Relaxed structures: Nb3SiN

Films of Nb3SiN with (110) faces were cut to different thicknesses. Each has the bulk's composition, and bare surfaces. Indices refer to the conventional cell of the ordered crystal (Cmcm). The in-plane lattice was held at the bulk's, and all atoms relaxed.

The (110) surface of Nb3SiN (Cmcm), 6.3 Å film, relaxed in r2SCAN:
20
Lattice="8.1767 0 0 0 5.456 0 0 0 18.4192" pbc="T T F"
Si 2.044 3.692 6.522
Nb 4.456 4.719 6.707
Nb 7.81 4.719 6.707
Nb 6.133 1.446 7.624
N 0.027 1.015 7.665
N 4.061 1.015 7.665
Nb 2.044 0.409 7.919
Si 6.133 3.945 8.377
Nb 0.47 2.884 8.618
Nb 3.618 2.884 8.618
Nb 4.559 0.134 9.801
Nb 7.706 0.134 9.801
Si 2.044 4.529 10.042
Nb 6.133 2.609 10.5
Nb 2.044 1.572 10.795
N 4.116 2.003 10.755
N 8.149 2.003 10.755
Nb 0.367 3.755 11.712
Nb 3.721 3.755 11.712
Si 6.133 4.782 11.897

The (110) surface of Nb3SiN (Cmcm), 6.3 Å film, relaxed in PBEsol:
20
Lattice="8.1476 0 0 0 5.4184 0 0 0 18.4192" pbc="T T F"
Si 2.037 3.628 6.576
Nb 4.435 4.688 6.726
Nb 7.786 4.688 6.726
N 0.037 1.016 7.644
N 4.036 1.016 7.644
Nb 6.111 1.406 7.665
Nb 2.037 0.417 7.919
Si 6.111 3.927 8.389
Nb 0.456 2.846 8.632
Nb 3.617 2.846 8.632
Nb 4.53 0.152 9.787
Nb 7.691 0.152 9.787
Si 2.037 4.488 10.03
Nb 6.111 2.58 10.501
Nb 2.037 1.591 10.754
N 4.111 1.981 10.775
N 8.11 1.981 10.775
Nb 0.361 3.727 11.693
Nb 3.713 3.727 11.693
Si 6.111 4.788 11.843

The (110) surface of Nb3SiN (Cmcm), 9.4 Å film, relaxed in r2SCAN:
30
Lattice="8.1767 0 0 0 5.456 0 0 0 21.5542" pbc="T T F"
Si 2.044 3.67 6.564
Nb 4.471 4.718 6.67
Nb 7.794 4.718 6.67
N 0.037 1.021 7.611
N 4.052 1.021 7.611
Nb 6.133 1.431 7.599
Nb 2.044 0.45 7.858
Si 6.133 3.923 8.368
Nb 0.432 2.874 8.651
Nb 3.657 2.874 8.651
Nb 4.527 0.168 9.687
Nb 7.739 0.168 9.687
Si 2.044 4.512 9.949
Nb 6.133 2.608 10.562
N 0 2.012 10.777
N 4.088 2.012 10.777
Nb 2.044 1.416 10.992
Si 6.133 4.968 11.605
Nb 0.438 3.856 11.867
Nb 3.65 3.856 11.867
Nb 4.52 1.15 12.903
Nb 7.745 1.15 12.903
Si 2.044 0.101 13.186
Nb 6.133 3.574 13.696
N 4.125 3.002 13.943
N 8.14 3.002 13.943
Nb 2.044 2.593 13.955
Nb 0.383 4.761 14.885
Nb 3.705 4.761 14.885
Si 6.133 0.354 14.99

The (110) surface of Nb3SiN (Cmcm), 9.4 Å film, relaxed in PBEsol:
30
Lattice="8.1476 0 0 0 5.4184 0 0 0 21.5542" pbc="T T F"
Si 2.037 3.605 6.639
Nb 4.451 4.688 6.701
Nb 7.77 4.688 6.701
N 0.039 1.024 7.612
N 4.035 1.024 7.612
Nb 6.111 1.416 7.622
Nb 2.037 0.465 7.876
Si 6.111 3.904 8.391
Nb 0.417 2.833 8.696
Nb 3.657 2.833 8.696
Nb 4.504 0.18 9.69
Nb 7.718 0.18 9.69
Si 2.037 4.476 9.959
Nb 6.111 2.573 10.571
N 0 1.998 10.777
N 4.074 1.998 10.777
Nb 2.037 1.423 10.983
Si 6.111 4.938 11.595
Nb 0.43 3.816 11.864
Nb 3.644 3.816 11.864
Nb 4.491 1.163 12.858
Nb 7.731 1.163 12.858
Si 2.037 0.092 13.163
Nb 6.111 3.531 13.678
Nb 2.037 2.58 13.932
N 4.112 2.972 13.943
N 8.109 2.972 13.943
Si 6.111 0.391 14.915
Nb 0.378 4.726 14.853
Nb 3.696 4.726 14.853

The (110) surface of Nb3SiN (Cmcm), 12.5 Å film, relaxed in r2SCAN:
40
Lattice="8.1767 0 0 0 5.456 0 0 0 24.6892" pbc="T T F"
Si 2.044 3.669 6.55
Nb 4.468 4.72 6.646
Nb 7.798 4.72 6.646
N 0.04 1.018 7.599
N 4.048 1.018 7.599
Nb 6.133 1.406 7.598
Nb 2.044 0.434 7.853
Si 6.133 3.914 8.335
Nb 0.439 2.871 8.642
Nb 3.65 2.871 8.642
Nb 4.52 0.153 9.669
Nb 7.745 0.153 9.669
Si 2.044 4.501 9.964
Nb 6.133 2.633 10.539
N 4.092 2.017 10.738
N 8.173 2.017 10.738
Nb 2.044 1.456 10.951
Si 6.133 4.956 11.593
Nb 0.41 3.859 11.899
Nb 3.678 3.859 11.899
Nb 4.499 1.171 12.791
Nb 7.766 1.171 12.791
Si 2.044 0.074 13.096
Nb 6.133 3.574 13.738
N 0.004 3.013 13.951
N 4.085 3.013 13.951
Nb 2.044 2.397 14.15
Si 6.133 0.528 14.725
Nb 0.432 4.877 15.021
Nb 3.657 4.877 15.021
Nb 4.527 2.159 16.047
Nb 7.738 2.159 16.047
Si 2.044 1.116 16.354
Nb 6.133 4.596 16.837
Nb 2.044 3.624 17.091
N 4.128 4.012 17.09
N 8.137 4.012 17.09
Nb 0.379 0.31 18.043
Nb 3.709 0.31 18.043
Si 6.133 1.361 18.139

The (110) surface of Nb3SiN (Cmcm), 12.5 Å film, relaxed in PBEsol:
40
Lattice="8.1476 0 0 0 5.4184 0 0 0 24.6892" pbc="T T F"
Si 2.037 3.594 6.633
Nb 4.449 4.682 6.695
Nb 7.773 4.682 6.695
N 0.039 1.016 7.616
N 4.035 1.016 7.616
Nb 6.111 1.404 7.621
Nb 2.037 0.444 7.876
Si 6.111 3.894 8.38
Nb 0.423 2.826 8.697
Nb 3.651 2.826 8.697
Nb 4.499 0.166 9.682
Nb 7.723 0.166 9.682
Si 2.037 4.466 9.985
Nb 6.111 2.59 10.566
N 0 2.005 10.752
N 4.073 2.005 10.752
Nb 2.037 1.459 10.964
Si 6.111 4.927 11.593
Nb 0.407 3.821 11.911
Nb 3.667 3.821 11.911
Nb 4.48 1.175 12.779
Nb 7.741 1.175 12.779
Si 2.037 0.068 13.096
Nb 6.111 3.536 13.725
N 0 2.99 13.937
N 4.074 2.99 13.937
Nb 2.037 2.405 14.123
Si 6.111 0.529 14.705
Nb 0.425 4.829 15.007
Nb 3.649 4.829 15.007
Nb 4.497 2.169 15.992
Nb 7.725 2.169 15.992
Si 2.037 1.101 16.309
Nb 6.111 4.552 16.813
Nb 2.037 3.592 17.068
N 4.113 3.979 17.073
N 8.108 3.979 17.073
Nb 0.375 0.313 17.995
Nb 3.699 0.313 17.995
Si 6.111 1.401 18.057
